Computed properties of Pr3ZnC (Pm-3m)

Pr3ZnC was derived from Pr3AlC (Pm-3m) by replacing Al by Cd, then replacing Cd by Zn.

How was it computed?
PBE: plane-wave DFT (our DFT code), gave the structure
PBE+D4+U: plane-wave DFT (VASP; U = 6 eV on Pr f), at the PBE geometry
SevenNet-l3i5: machine-learned potential, relaxed for itself

Computing times, on virtual CPUs of a shared Intel Xeon (Granite Rapids) server
Method | k-points | One run
PBE (our DFT code) | 8×8×8 | 2.8 min on 2 CPUs
PBE+D4+U (VASP) | 8×8×8 | not given
SevenNet-l3i5 | n/a | under 1 s on 1 CPU
One run is the wall time to compute the 5-atom cell from scratch, at fixed geometry with those k-points, plus any analysis of its bands, orbitals and charges, which differs between methods.

A machine-learned potential finds that this structure, once disturbed, distorts and gains at least 64 meV per atom. The formation energy's elemental references include diamond-cubic C. PBE: Without U the 4f levels lie too near the Fermi level. PBE+D4+U: An open 4f shell can settle in one of several states. The spins were started parallel, and another order may lie lower.

What does the calculation predict?
Property | PBE | PBE+D4+U | SevenNet-l3i5
Formation energy (eV/atom) | −0.187 | n/a | −0.107
Spin moment per atom (μB) | 1.42 | 1.36 | n/a
Volume per atom (Å³) | 24.72 | n/a | 27.03
Bulk modulus (GPa) | n/a | n/a | 73

It has no band gap in PBE, and the states at the Fermi level are mainly Pr f.

What is known of its stability?
At 0 K, SevenNet-l3i5 finds it unstable, with imaginary vibration in a supercell of 40 atoms (down to 35i cm⁻¹).

Where are the atoms?
data_Pr3ZnC
_symmetry_space_group_name_H-M 'Pm-3m'
_symmetry_Int_Tables_number 221
_cell_length_a 4.981
_cell_length_b 4.981
_cell_length_c 4.981
_cell_angle_alpha 90
_cell_angle_beta 90
_cell_angle_gamma 90
loop_
_atom_site_label
_atom_site_fract_x
_atom_site_fract_y
_atom_site_fract_z
C1 0.5 0.5 0.5
Zn1 0 0 0
Pr1 0 0.5 0.5